Orthorhombic AuAlH4 from first principles

AuAlH4 was built from AuGaF4 (Cmmm; itself made from MgF2 by substitution) by replacing F by H, then replacing Ga by Al.

We optimised the atoms and lattice with plane-wave PBE+D3(BJ) in VASP, keeping the symmetry.

Computing times, on virtual CPUs of a shared server
Method | k-points | One run
PBE+D3(BJ) (VASP) | 8×8×10 | 44 s on 1 CPU
MS2 (VASP) | 8×8×10 | 3.8 min on 1 CPU
One run is the wall time to compute the 6-atom cell from scratch, at fixed geometry with those k-points, plus any analysis of its bands, orbitals and charges, which differs between methods.

A machine-learned potential finds that this structure, once disturbed, distorts and gains at least 50 meV per atom. The density of states is a broadened average over interpolated bands, and can be 20% or more from the value at the Fermi level itself.

Property | PBE+D3(BJ)
Formation energy (eV/atom) | 0.242
Volume per atom (Å³) | 10.18
Density of states at E_F (states/eV per atom) | 0.06

It has no band gap in PBE+D3(BJ). PBE+D3(BJ) in the program GPAW has no result, as its relaxation didn't settle in 14 steps.

In PBE+D3(BJ) it is unstable against its elements.

The crystal is orthorhombic (Cmmm). Its primitive cell in extended XYZ format, in Å:
6
Lattice="3.4504 -2.6605 0 3.4504 2.6605 0 0 0 3.3254" pbc="T T T"
H 3.45 0.996 0
H 5.065 0 1.663
H 3.45 -0.996 0
H 1.836 0 1.663
Al 3.45 0 1.663
Au 0 0 0